Ga4Al4TeSe7 (P3m1)

The starting structure is that of GaSe (P6_3mc), with 1/8 of the Se replaced by Te and 1/2 of the Ga replaced by Al in one ordered arrangement.

Structure relaxed by r2SCAN+D3(BJ) in the program VASP. Also run on that structure: the hybrid HSE06+D3(BJ) (VASP). Relaxed separately: rev-vdW-DF2 (VASP).

Computing times, on virtual CPUs of a shared Intel Xeon server
Method | k-points | One run
r2SCAN+D3(BJ) (VASP) | 8×8×1 | not given
r2SCAN+D3(BJ) (GPAW) | 8×8×1 | 11 min on 8 CPUs
rev-vdW-DF2 (VASP) | 8×8×1 | not given
r2SCAN+D3(BJ) (GPAW, second run) | 8×8×1 | 7.2 min on 2 CPUs
TASK (GPAW) | 8×8×1 | 5.3 min on 2 CPUs
DD-r2SCANH (VASP) | 4×4×1 | not given
HSE06+D3(BJ) (VASP) | 4×4×1 | not given
One run is the wall time to compute the 16-atom cell from scratch, at fixed geometry with those k-points, plus any analysis of its bands, orbitals and charges, which differs between methods. One run of DD-r2SCANH (VASP) leaves out the run for its permittivity.

Spin-orbit coupling is left out of the properties listed below, though the crystal holds Te.

Property | Method and value
Band gap (eV) | r2SCAN+D3(BJ) gives 1.03, HSE06+D3(BJ) gives 1.38, rev-vdW-DF2 gives 0.70
Formation energy (eV/atom) | r2SCAN+D3(BJ) gives −0.704, rev-vdW-DF2 gives −0.611
Volume per atom (Å³) | r2SCAN+D3(BJ) gives 25.36, rev-vdW-DF2 gives 25.71
Harmonic-mean electron mass (m_e) | r2SCAN+D3(BJ) gives 0.579, rev-vdW-DF2 gives 0.468

In r2SCAN+D3(BJ) the gap is indirect; the valence edge is mainly Te p.

At 0 K, the machine-learned potential PET-MAD-S 1.6+D3(BJ) finds no imaginary vibration in a supercell of 64 atoms.

The crystal is trigonal, P3m1 (No. 156), with a = 3.788 Å, c = 32.646 Å. Its sites are Al 1b (1/3, 2/3, 0.2093), 1c (2/3, 1/3, 0.7132), 1a (0, 0, 0.0394), 1a (0, 0, 0.9608); Ga 1a (0, 0, 0.5430), 1b (1/3, 2/3, 0.2853), 1c (2/3, 1/3, 0.7892), 1a (0, 0, 0.4689); Se 1a (0, 0, 0.6794), 1c (2/3, 1/3, 0.9268), 1c (2/3, 1/3, 0.0738), 1a (0, 0, 0.3208), 1a (0, 0, 0.1756), 1b (1/3, 2/3, 0.5782), 1a (0, 0, 0.8247); Te 1b (1/3, 2/3, 0.4266).